Relaxed structures: YNbO4

Films of YNbO4 were cut with (001) or (010) faces. Each has the bulk's composition, and bare surfaces. Indices refer to the conventional cell of the ordered crystal (P2/c). The in-plane lattice was held at the bulk's, and all atoms relaxed.

The (001) surface of YNbO4 (P2/c), 13.1 Å film, relaxed in PBEsol (Quantum ESPRESSO):
30
Lattice="5.3961 0 0 0 5.0911 0 0 0 25.9418" pbc="T T F"
O 0.038 0.343 6.669
O 2.417 3.444 6.801
Y 4.006 1.958 7.724
Nb 1.235 4.52 7.702
O 2.359 0.766 8.462
O 0.24 3.172 8.729
O 5.149 0.559 9.271
O 3.056 3.211 9.457
Y 1.398 1.806 10.316
Nb 4.259 4.35 10.343
O 3.076 0.43 11.175
O 5.108 3.019 11.47
O 0.288 0.336 11.834
O 2.312 2.941 12.117
Y 4.003 1.562 12.971
Nb 1.136 4.108 12.971
O 2.312 0.183 13.825
O 0.288 2.788 14.108
O 5.108 0.106 14.472
O 3.076 2.695 14.767
Y 1.398 1.318 15.626
Nb 4.259 3.865 15.599
O 3.056 5.004 16.485
O 5.149 2.566 16.671
O 0.24 5.043 17.213
O 2.359 2.358 17.48
Y 4.006 1.167 18.218
Nb 1.235 3.696 18.24
O 2.417 4.771 19.141
O 0.038 2.781 19.272
